Relaxed structures: Ag7Cu

The crystal structure of Ag7Cu was changed from P4/mmm to Pmmm or C2/m. The composition was held, and the atoms and the lattice relaxed within each structure's symmetry.

Ag7Cu (Pmmm), relaxed in PBEsol (Quantum ESPRESSO):
{"group": "Pmmm", "cell": {"a": 2.865, "b": 5.734, "c": 7.811}, "sites": [["Ag", "1c", 0, 0, 0.5], ["Ag", "1e", 0, 0.5, 0], ["Ag", "1g", 0, 0.5, 0.5], ["Ag", "4v", 0.5, 0.243, 0.241], ["Cu", "1a", 0, 0, 0]]}

Ag7Cu (C2/m), relaxed in PBEsol (Quantum ESPRESSO):
{"group": "C2/m", "cell": {"a": 9.481, "b": 2.834, "c": 9.76, "beta": 101.92}, "sites": [["Ag", "2c", 0, 0, 0.5], ["Ag", "4i", 0.0104, 0.5, 0.7627], ["Ag", "4i", 0.2352, 0.5, 0.1182], ["Ag", "4i", 0.245, 0, 0.3723], ["Cu", "2a", 0, 0, 0]]}
